Relaxed structures: Au2Al

In Au2Al, every Au atom was replaced by Cu, Zn or Pt. Each began in the structure of Au2Al, and the atoms and the lattice relaxed within its symmetry.

Au2Al (Fm-3m), relaxed in vdW-DF3-opt2 (Quantum ESPRESSO):
{"group": "Fm-3m", "cell": {"a": 6.054}, "sites": [["Al", "4a", 0, 0, 0], ["Au", "8c", 0.25, 0.25, 0.25]]}

Au2Al (Fm-3m), relaxed in optB88-vdW (Quantum ESPRESSO):
{"group": "Fm-3m", "cell": {"a": 6.095}, "sites": [["Al", "4a", 0, 0, 0], ["Au", "8c", 0.25, 0.25, 0.25]]}

Au2Al (Fm-3m), relaxed in MS2 (GPAW):
{"group": "Fm-3m", "cell": {"a": 6.021}, "sites": [["Al", "4a", 0, 0, 0], ["Au", "8c", 0.25, 0.25, 0.25]]}

Au2Al (Fm-3m), relaxed in HISS (our DFT code):
{"group": "Fm-3m", "cell": {"a": 6.046}, "sites": [["Al", "4a", 0, 0, 0], ["Au", "8c", 0.25, 0.25, 0.25]]}

Cu2Al (Fm-3m), unstable to distortion according to a learned potential, relaxed in vdW-DF3-opt2 (Quantum ESPRESSO):
{"group": "Fm-3m", "cell": {"a": 5.632}, "sites": [["Al", "4a", 0, 0, 0], ["Cu", "8c", 0.25, 0.25, 0.25]]}

Cu2Al (Fm-3m), unstable to distortion according to a learned potential, relaxed in optB88-vdW (Quantum ESPRESSO):
{"group": "Fm-3m", "cell": {"a": 5.671}, "sites": [["Al", "4a", 0, 0, 0], ["Cu", "8c", 0.25, 0.25, 0.25]]}

Cu2Al (Fm-3m), unstable to distortion according to a learned potential, relaxed in MS2 (GPAW):
{"group": "Fm-3m", "cell": {"a": 5.618}, "sites": [["Al", "4a", 0, 0, 0], ["Cu", "8c", 0.25, 0.25, 0.25]]}

Cu2Al (Fm-3m), unstable to distortion according to a learned potential, relaxed in HSE06 (our DFT code):
{"group": "Fm-3m", "cell": {"a": 5.699}, "sites": [["Al", "4a", 0, 0, 0], ["Cu", "8c", 0.25, 0.25, 0.25]]}

Cu2Al (Fm-3m), unstable to distortion according to a learned potential, relaxed in HISS (our DFT code):
{"group": "Fm-3m", "cell": {"a": 5.691}, "sites": [["Al", "4a", 0, 0, 0], ["Cu", "8c", 0.25, 0.25, 0.25]]}

Zn2Al (Fm-3m), unstable to distortion according to a learned potential, relaxed in r2SCAN (our DFT code):
{"group": "Fm-3m", "cell": {"a": 5.961}, "sites": [["Al", "4a", 0, 0, 0], ["Zn", "8c", 0.25, 0.25, 0.25]]}

Zn2Al (Fm-3m), unstable to distortion according to a learned potential, relaxed in PBEsol (our DFT code):
{"group": "Fm-3m", "cell": {"a": 5.941}, "sites": [["Al", "4a", 0, 0, 0], ["Zn", "8c", 0.25, 0.25, 0.25]]}

Zn2Al (Fm-3m), unstable to distortion according to a learned potential, relaxed in vdW-DF3-opt2 (Quantum ESPRESSO):
{"group": "Fm-3m", "cell": {"a": 5.968}, "sites": [["Al", "4a", 0, 0, 0], ["Zn", "8c", 0.25, 0.25, 0.25]]}

Zn2Al (Fm-3m), unstable to distortion according to a learned potential, relaxed in optB88-vdW (Quantum ESPRESSO):
{"group": "Fm-3m", "cell": {"a": 6.024}, "sites": [["Al", "4a", 0, 0, 0], ["Zn", "8c", 0.25, 0.25, 0.25]]}

Zn2Al (Fm-3m), unstable to distortion according to a learned potential, relaxed in MS2 (GPAW):
{"group": "Fm-3m", "cell": {"a": 5.932}, "sites": [["Al", "4a", 0, 0, 0], ["Zn", "8c", 0.25, 0.25, 0.25]]}

Zn2Al (Fm-3m), unstable to distortion according to a learned potential, relaxed in HSE06 (our DFT code):
{"group": "Fm-3m", "cell": {"a": 6.05}, "sites": [["Al", "4a", 0, 0, 0], ["Zn", "8c", 0.25, 0.25, 0.25]]}

Zn2Al (Fm-3m), unstable to distortion according to a learned potential, relaxed in HISS (our DFT code):
{"group": "Fm-3m", "cell": {"a": 6.023}, "sites": [["Al", "4a", 0, 0, 0], ["Zn", "8c", 0.25, 0.25, 0.25]]}

Pt2Al (Fm-3m), relaxed in vdW-DF3-opt2 (Quantum ESPRESSO):
{"group": "Fm-3m", "cell": {"a": 5.785}, "sites": [["Al", "4a", 0, 0, 0], ["Pt", "8c", 0.25, 0.25, 0.25]]}

Pt2Al (Fm-3m), relaxed in optB88-vdW (Quantum ESPRESSO):
{"group": "Fm-3m", "cell": {"a": 5.82}, "sites": [["Al", "4a", 0, 0, 0], ["Pt", "8c", 0.25, 0.25, 0.25]]}

Pt2Al (Fm-3m), relaxed in MS2 (GPAW):
{"group": "Fm-3m", "cell": {"a": 5.757}, "sites": [["Al", "4a", 0, 0, 0], ["Pt", "8c", 0.25, 0.25, 0.25]]}

Cu2Al (Fm-3m), held on the lattice of Au2Al, relaxed in r2SCAN (our DFT code):
{"group": "Fm-3m", "cell": {"a": 6.041}, "sites": [["Al", "4a", 0, 0, 0], ["Cu", "8c", 0.25, 0.25, 0.25]]}

Cu2Al (Fm-3m), held on the lattice of Au2Al, relaxed in PBEsol (our DFT code):
{"group": "Fm-3m", "cell": {"a": 6.008}, "sites": [["Al", "4a", 0, 0, 0], ["Cu", "8c", 0.25, 0.25, 0.25]]}

Cu2Al (Fm-3m), held on the lattice of Au2Al, relaxed in vdW-DF3-opt2 (Quantum ESPRESSO):
{"group": "Fm-3m", "cell": {"a": 6.054}, "sites": [["Al", "4a", 0, 0, 0], ["Cu", "8c", 0.25, 0.25, 0.25]]}

Cu2Al (Fm-3m), held on the lattice of Au2Al, relaxed in optB88-vdW (Quantum ESPRESSO):
{"group": "Fm-3m", "cell": {"a": 6.095}, "sites": [["Al", "4a", 0, 0, 0], ["Cu", "8c", 0.25, 0.25, 0.25]]}

Cu2Al (Fm-3m), held on the lattice of Au2Al, relaxed in MS2 (GPAW):
{"group": "Fm-3m", "cell": {"a": 6.021}, "sites": [["Al", "4a", 0, 0, 0], ["Cu", "8c", 0.25, 0.25, 0.25]]}

Cu2Al (Fm-3m), held on the lattice of Au2Al, relaxed in HSE06 (our DFT code):
{"group": "Fm-3m", "cell": {"a": 6.056}, "sites": [["Al", "4a", 0, 0, 0], ["Cu", "8c", 0.25, 0.25, 0.25]]}

Cu2Al (Fm-3m), held on the lattice of Au2Al, relaxed in HISS (our DFT code):
{"group": "Fm-3m", "cell": {"a": 6.046}, "sites": [["Al", "4a", 0, 0, 0], ["Cu", "8c", 0.25, 0.25, 0.25]]}
